Computed properties of AuGaSeTe (P4/mmm)

This crystal was modelled from InGaSeTe (P4/mmm; itself made from InTe by substitution) by replacing In by Li, then replacing Li by Au.

Method
The geometry is from PBE (GPAW, 550 eV cutoff) under symmetry constraints. Values from the machine-learned potential MACE-MPA-0, r2SCAN (our DFT code) and PBE+D4 (VASP) follow a separate relaxation.

Computing times, on virtual CPUs of a shared Intel Xeon (Granite Rapids) server
Method | k-points | One run
PBE (GPAW) | 8×8×6 | 78 s on 1 CPU
PBE+D4 (VASP) | 8×8×6 | not given
r2SCAN (our DFT code) | 8×8×6 | not given
MACE-MPA-0 | n/a | under 1 s on 1 CPU
One run is the wall time to compute the 4-atom cell from scratch, at fixed geometry with those k-points, plus any analysis of its bands, orbitals and charges, which differs between methods.

A machine-learned potential finds that this structure, once disturbed, distorts and gains at least 46 meV per atom. The density of states is a broadened average over interpolated bands, and can be 20% or more from the value at the Fermi level itself. The Fermi velocity is from interpolated bands, which at times puts it 10 to 20% too low.

Structure
The crystal is tetragonal (P4/mmm). Its primitive cell in extended XYZ format, in Å:
4
Lattice="4.0339 0 0 0 4.0339 0 0 0 5.657" pbc="T T T"
Ga 2.017 2.017 2.829
Se 0 0 2.829
Au 0 0 0
Te 2.017 2.017 0

Properties
Property | PBE | MACE-MPA-0 | r2SCAN | PBE+D4
Formation energy (eV/atom) | −0.182 | −0.180 | −0.168 | −0.181
Volume per atom (Å³) | 23.01 | 23.23 | 22.44 | 22.01
Bulk modulus (GPa) | n/a | 66 | n/a | n/a
Density of states at E_F (states/eV per atom) | 0.39 | n/a | 0.36 | 0.37
Highest phonon at Γ (cm⁻¹) | 173 | 135 | 183 | n/a
Mean Fermi velocity (10⁵ m/s) | 10.0 | n/a | 10.8 | 10.5

It has no band gap in PBE, and the states at the Fermi level are mainly Au d, Se p and Te p.

Stability
At 0 K, PBE finds it unstable, with imaginary vibration at the zone centre (down to 61i cm⁻¹).